Relaxed structures: PtSi

The amount of Ga in PtSi was varied, by putting it in place of one Si atom in cells of 32, 16 and 8 atoms. In each cell the atoms and the lattice relaxed.

Ga substituting for Si in PtSi (Pnma), 6.25% Ga, relaxed in PBEsol (VASP):
32
Lattice="-5.5679 0 -5.9332 5.5787 0 -5.9435 5.5733 -7.2155 -0.0051" pbc="T T T"
Pt 0.007 -0.893 -10.743
Pt 2.818 -4.51 -10.064
Si 6.594 -6.314 -9.427
Si 0.993 -2.698 -9.395
Si 4.581 -4.526 -8.401
Si -0.992 -0.886 -8.396
Pt 2.759 -6.314 -7.812
Pt 8.375 -6.314 -7.777
Pt 2.78 -2.736 -7.748
Pt 5.616 -6.314 -7.128
Pt -0.007 -2.71 -7.085
Pt 5.567 -2.701 -7.09
Si 7.378 -4.503 -6.452
Si 1.809 -4.535 -6.422
Si -3.764 -0.876 -6.417
Si 1.805 -0.908 -6.447
Si 9.361 -6.314 -5.453
Ga 3.795 -6.314 -5.406
Si -1.786 -2.694 -5.436
Si 3.787 -2.718 -5.441
Pt 0.002 -4.518 -4.804
Pt 5.611 -4.477 -4.8
Pt 0.038 -0.935 -4.795
Pt 2.76 -4.438 -4.07
Pt -2.813 -0.974 -4.065
Pt 2.813 -0.901 -4.125
Si 6.555 -6.314 -3.502
Si 0.987 -2.714 -3.457
Si 4.58 -4.504 -2.493
Si -0.993 -0.908 -2.488
Pt 2.775 -2.676 -1.809
Pt 5.556 -6.314 -1.164

Ga substituting for Si in PtSi (Pnma), 12.5% Ga, relaxed in PBEsol (VASP):
16
Lattice="-5.5762 3.5953 0.0081 5.5762 3.5953 -0.0081 0.0086 -3.5953 -5.9689" pbc="T T T"
Si 3.802 0.899 -5.481
Ga -1.775 0.899 -5.435
Pt 0.027 -0.935 -4.823
Pt 0.027 2.732 -4.823
Pt 2.777 2.623 -4.106
Pt -2.799 2.77 -4.098
Si -4.538 0.899 -3.483
Si 0.962 0.899 -3.495
Si -1.003 2.722 -2.492
Si 4.574 2.671 -2.5
Pt -2.777 0.899 -1.834
Pt 2.747 0.899 -1.842
Pt -0.025 0.899 -1.172
Pt 0.039 4.494 -1.195
Si -3.771 2.699 -0.482
Si 1.805 2.694 -0.49

Ga substituting for Si in PtSi (Pnma), 25% Ga, relaxed in PBEsol (VASP):
8
Lattice="0 -3.5848 0 -5.5774 0 0.0098 0.0105 0 -6.0139" pbc="T T T"
Ga -1.766 -2.689 -5.49
Pt -5.539 -0.896 -4.847
Pt -2.829 -0.896 -4.09
Si -4.568 -2.689 -3.516
Si -1.014 -0.896 -2.524
Pt -2.808 -2.689 -1.846
Pt -5.559 -2.689 -1.226
Si -3.763 -0.896 -0.468
